Relaxed structures: AlB2N2P

Films of AlB2N2P with (100) faces were cut to different thicknesses. Each has the bulk's composition, and bare surfaces. Indices refer to the conventional cell of the ordered crystal (Imm2). The in-plane lattice was held at the bulk's, and all atoms relaxed.

The (100) surface of AlB2N2P (Imm2), 3.8 Å film, relaxed in PBEsol:
18
Lattice="14.5402 0.0001 0 0 4.2189 0 0 0 15.5578" pbc="T T F"
P 13.794 1.167 5.954
Al 7.377 1.167 6.47
N 9.129 1.167 6.489
N 3.819 3.276 6.459
B 12.222 1.167 6.744
B 2.552 3.276 6.817
B 9.713 1.167 7.779
N 11.294 1.167 7.779
N 1.529 3.276 7.779
B 4.447 3.276 7.779
P 6.452 3.276 7.779
Al 14.142 3.276 7.779
B 2.552 3.276 8.741
B 12.222 1.167 8.814
Al 7.377 1.167 9.088
N 9.129 1.167 9.068
N 3.819 3.276 9.099
P 13.794 1.167 9.604

The (100) surface of AlB2N2P (Imm2), 5.1 Å film, relaxed in PBEsol:
24
Lattice="14.5402 0.0001 0 0 4.2189 0 0 0 16.8367" pbc="T T F"
N 3.922 3.276 4.825
B 2.681 3.276 5.298
B 4.55 3.276 6.068
N 1.72 3.276 6.233
P 6.48 3.276 6.518
Al 7.584 1.167 6.908
P 13.224 1.167 6.875
Al 0.075 3.276 7.108
N 3.965 3.276 7.463
B 2.431 3.276 7.575
N 8.716 1.167 8.237
B 5.21 3.276 8.209
B 12.481 1.167 8.628
N 1.446 3.276 8.6
B 9.701 1.167 9.262
N 11.235 1.167 9.374
Al 7.345 1.167 9.729
Al 0.314 3.276 9.929
P 5.954 3.276 9.962
P 13.75 1.167 10.318
N 8.99 1.167 10.604
B 11.82 1.167 10.769
B 9.951 1.167 11.539
N 11.192 1.167 12.011

The (100) surface of AlB2N2P (Imm2), 6.4 Å film, relaxed in PBEsol:
30
Lattice="14.5402 0.0001 0 0 4.2189 0 0 0 18.1157" pbc="T T F"
Al 7.288 1.167 6.335
P 13.932 1.167 6.387
N 9.027 1.167 6.486
N 3.885 3.276 6.452
B 2.656 3.276 6.888
B 12.234 1.167 6.955
P 6.521 3.276 7.457
Al 14.347 3.276 7.633
B 9.624 1.167 7.721
B 4.584 3.276 7.71
N 11.189 1.167 7.796
N 1.649 3.276 7.806
Al 7.262 1.167 9.058
N 9.073 1.167 9.058
B 11.889 1.167 9.058
P 13.854 1.167 9.058
B 2.42 3.276 9.058
N 3.9 3.276 9.058
N 11.189 1.167 10.32
N 1.649 3.276 10.31
B 9.624 1.167 10.395
B 4.584 3.276 10.406
Al 14.347 3.276 10.483
P 6.521 3.276 10.659
B 12.234 1.167 11.161
B 2.656 3.276 11.228
N 9.027 1.167 11.629
P 13.932 1.167 11.728
N 3.885 3.276 11.664
Al 7.288 1.167 11.78

The (100) surface of AlB2N2P (Imm2), 7.7 Å film, relaxed in PBEsol:
36
Lattice="14.5402 0.0001 0 0 4.2189 0 0 0 19.3946" pbc="T T F"
N 3.718 3.276 5.27
B 2.492 3.276 5.776
P 13.207 1.167 6.422
B 4.503 3.276 6.432
P 6.505 3.276 6.471
Al 7.629 1.167 6.745
N 1.546 3.276 6.751
Al 14.234 3.276 7.312
N 8.989 1.167 7.814
N 3.933 3.276 7.794
B 12.265 1.167 7.938
B 2.461 3.276 7.932
P 6.601 3.276 8.722
B 9.878 1.167 8.905
N 11.411 1.167 9.025
B 4.703 3.276 9.004
N 1.947 3.276 9.218
Al 7.53 1.167 9.496
Al 0.26 3.276 9.899
N 9.217 1.167 10.176
B 11.973 1.167 10.391
N 4.141 3.276 10.369
B 2.608 3.276 10.489
P 13.871 1.167 10.672
B 9.731 1.167 11.463
B 4.995 3.276 11.457
N 11.203 1.167 11.601
N 1.719 3.276 11.58
Al 6.964 1.167 12.083
N 8.816 1.167 12.644
Al 0.359 3.276 12.65
P 13.775 1.167 12.924
B 11.773 1.167 12.963
P 5.937 3.276 12.973
B 9.762 1.167 13.618
N 10.988 1.167 14.125
